Relaxed structures: CaO

Biaxial strain was applied to CaO in the (001) plane. Positive strain is tensile. The atoms and the rest of the lattice relaxed, so that the only stress is the imposed one.

CaO (Fm-3m), +1% biaxial strain in the (001) plane, relaxed in PBE (VASP):
{"group": "I4/mmm", "cell": {"a": 3.456, "c": 4.813}, "sites": [["Ca", "2a", 0, 0, 0], ["O", "2b", 0, 0, 0.5]]}

CaO (Fm-3m), +2% biaxial strain in the (001) plane, relaxed in PBE (VASP):
{"group": "I4/mmm", "cell": {"a": 3.49, "c": 4.788}, "sites": [["Ca", "2a", 0, 0, 0], ["O", "2b", 0, 0, 0.5]]}

CaO (Fm-3m), +3% biaxial strain in the (001) plane, relaxed in PBE (VASP):
{"group": "I4/mmm", "cell": {"a": 3.524, "c": 4.764}, "sites": [["Ca", "2a", 0, 0, 0], ["O", "2b", 0, 0, 0.5]]}

CaO (Fm-3m), +3% biaxial strain in the (001) plane, other dimensions held, relaxed in PBE (VASP):
{"group": "I4/mmm", "cell": {"a": 3.524, "c": 4.839}, "sites": [["Ca", "2a", 0, 0, 0], ["O", "2b", 0, 0, 0.5]]}
